Relaxed structures: Y2ScAlN4

One point defect at a time was put into Y2ScAlN4: N vacancy (next to 3 Sc and 3 Y); Y vacancy. The perfect cell has 32 atoms. Its lattice was held, and the atoms relaxed.

A neutral N vacancy (next to 3 Sc and 3 Y) in Y2ScAlN4 (R-3m), 32-atom cell, relaxed in PBE (VASP):
{"group": "R3m", "cell": {"a": 6.565, "c": 31.771}, "sites": [["Al", "3a", 0, 0, 0.0003], ["Al", "9b", 0.0043, 0.5021, 0.0005], ["N", "3a", 0, 0, 0.1264], ["N", "3a", 0, 0, 0.3679], ["N", "3a", 0, 0, 0.6303], ["N", "9b", 0, 0.5, 0.8742], ["N", "9b", 0.0004, 0.5002, 0.6315], ["N", "9b", 0.0005, 0.5003, 0.3678], ["N", "9b", 0.1675, 0.335, 0.4597], ["Sc", "3a", 0, 0, 0.5005], ["Sc", "9b", 0.1718, 0.3436, 0.8318], ["Y", "3a", 0, 0, 0.2519], ["Y", "3a", 0, 0, 0.7476], ["Y", "9b", 0.0049, 0.5024, 0.2546], ["Y", "9b", 0.1672, 0.3345, 0.0802]]}

A neutral Y vacancy in Y2ScAlN4 (R-3m), 32-atom cell, spin-polarized, relaxed in PBE (VASP):
{"group": "R3m", "cell": {"a": 6.565, "c": 31.771}, "sites": [["Al", "3a", 0, 0, 0.4995], ["Al", "9b", 0.1783, 0.3565, 0.8362], ["N", "3a", 0, 0, 0.1317], ["N", "3a", 0, 0, 0.3731], ["N", "3a", 0, 0, 0.6251], ["N", "3a", 0, 0, 0.8693], ["N", "9b", 0.002, 0.501, 0.3749], ["N", "9b", 0.0038, 0.5019, 0.1305], ["N", "9b", 0.0163, 0.5081, 0.6288], ["N", "9b", 0.1707, 0.3414, 0.198], ["Sc", "3a", 0, 0, 0.0006], ["Sc", "9b", 0.0067, 0.5033, 0.9982], ["Y", "3a", 0, 0, 0.7547], ["Y", "9b", 0.1669, 0.3338, 0.0863], ["Y", "9b", 0.1674, 0.3348, 0.5802]]}
